Relaxed structures: Ta2W3

In Ta2W3, one W atom in 24 (site 3 of 4) was replaced by Ti or V. All runs used one cell of 40 atoms, in which the atoms and the lattice relaxed.

Ta2W3 (P4/mmm), relaxed in PBEsol:
{"group": "P4/mmm", "cell": {"a": 3.194, "c": 16.008}, "sites": [["Ta", "2g", 0, 0, 0.1985], ["Ta", "2g", 0, 0, 0.3993], ["W", "1a", 0, 0, 0], ["W", "1d", 0.5, 0.5, 0.5], ["W", "2h", 0.5, 0.5, 0.0969], ["W", "2h", 0.5, 0.5, 0.2984]]}

Ti substituting for W (site 3 of 4) in Ta2W3 (P4/mmm), 1 in 24, relaxed in r2SCAN:
{"group": "I4mm", "cell": {"a": 6.424, "c": 32.181}, "sites": [["Ta", "8c", 0.2488, 0.2488, 0.8495], ["Ta", "8c", 0.2498, 0.2498, 0.1506], ["Ta", "8c", 0.2499, 0.2499, 0.5503], ["Ta", "8c", 0.2499, 0.2499, 0.4498], ["Ti", "2a", 0, 0, 0.2979], ["W", "2a", 0, 0, 0.0002], ["W", "2a", 0, 0, 0.1011], ["W", "2a", 0, 0, 0.2024], ["W", "2a", 0, 0, 0.3985], ["W", "2a", 0, 0, 0.4997], ["W", "2a", 0, 0, 0.6009], ["W", "2a", 0, 0, 0.702], ["W", "2a", 0, 0, 0.7984], ["W", "2a", 0, 0, 0.8994], ["W", "4b", 0, 0.5, 0.0001], ["W", "4b", 0, 0.5, 0.1007], ["W", "4b", 0, 0.5, 0.2015], ["W", "4b", 0, 0.5, 0.2983], ["W", "4b", 0, 0.5, 0.3993], ["W", "8c", 0.2487, 0.2487, 0.7497]]}

Ti substituting for W (site 3 of 4) in Ta2W3 (P4/mmm), 1 in 24, relaxed in PBEsol:
{"group": "I4mm", "cell": {"a": 6.387, "c": 32.023}, "sites": [["Ta", "8c", 0.2491, 0.2491, 0.8494], ["Ta", "8c", 0.2498, 0.2498, 0.1506], ["Ta", "8c", 0.2499, 0.2499, 0.5503], ["Ta", "8c", 0.25, 0.25, 0.4497], ["Ti", "2a", 0, 0, 0.298], ["W", "2a", 0, 0, 0.0002], ["W", "2a", 0, 0, 0.101], ["W", "2a", 0, 0, 0.2021], ["W", "2a", 0, 0, 0.3987], ["W", "2a", 0, 0, 0.4998], ["W", "2a", 0, 0, 0.6009], ["W", "2a", 0, 0, 0.7019], ["W", "2a", 0, 0, 0.7985], ["W", "2a", 0, 0, 0.8992], ["W", "4b", 0, 0.5, 0], ["W", "4b", 0, 0.5, 0.1007], ["W", "4b", 0, 0.5, 0.2014], ["W", "4b", 0, 0.5, 0.2984], ["W", "4b", 0, 0.5, 0.3993], ["W", "8c", 0.2491, 0.2491, 0.7498]]}

V substituting for W (site 3 of 4) in Ta2W3 (P4/mmm), 1 in 24, relaxed in r2SCAN:
{"group": "I4mm", "cell": {"a": 6.416, "c": 32.132}, "sites": [["Ta", "8c", 0.2491, 0.2491, 0.349], ["Ta", "8c", 0.2499, 0.2499, 0.9495], ["Ta", "8c", 0.25, 0.25, 0.5503], ["Ta", "8c", 0.25, 0.25, 0.6509], ["V", "2a", 0, 0, 0.2979], ["W", "2a", 0, 0, 0.101], ["W", "2a", 0, 0, 0.2023], ["W", "2a", 0, 0, 0.3987], ["W", "2a", 0, 0, 0.4998], ["W", "2a", 0, 0, 0.6009], ["W", "2a", 0, 0, 0.7022], ["W", "2a", 0, 0, 0.7984], ["W", "2a", 0, 0, 0.8989], ["W", "2a", 0, 0, 0], ["W", "4b", 0, 0.5, 0.1009], ["W", "4b", 0, 0.5, 0.2019], ["W", "4b", 0, 0.5, 0.2984], ["W", "4b", 0, 0.5, 0.399], ["W", "4b", 0, 0.5, 0.4999], ["W", "8c", 0.249, 0.249, 0.2503]]}

V substituting for W (site 3 of 4) in Ta2W3 (P4/mmm), 1 in 24, relaxed in PBEsol:
{"group": "I4mm", "cell": {"a": 6.379, "c": 31.985}, "sites": [["Ta", "8c", 0.2489, 0.2489, 0.3489], ["Ta", "8c", 0.2499, 0.2499, 0.9495], ["Ta", "8c", 0.25, 0.25, 0.6509], ["Ta", "8c", 0.25, 0.25, 0.5503], ["V", "2a", 0, 0, 0.2981], ["W", "2a", 0, 0, 0.101], ["W", "2a", 0, 0, 0.2021], ["W", "2a", 0, 0, 0.3988], ["W", "2a", 0, 0, 0.4998], ["W", "2a", 0, 0, 0.601], ["W", "2a", 0, 0, 0.7021], ["W", "2a", 0, 0, 0.7985], ["W", "2a", 0, 0, 0.8988], ["W", "2a", 0, 0, 0], ["W", "4b", 0, 0.5, 0.1009], ["W", "4b", 0, 0.5, 0.2018], ["W", "4b", 0, 0.5, 0.2985], ["W", "4b", 0, 0.5, 0.399], ["W", "4b", 0, 0.5, 0.4999], ["W", "8c", 0.2489, 0.2489, 0.2503]]}
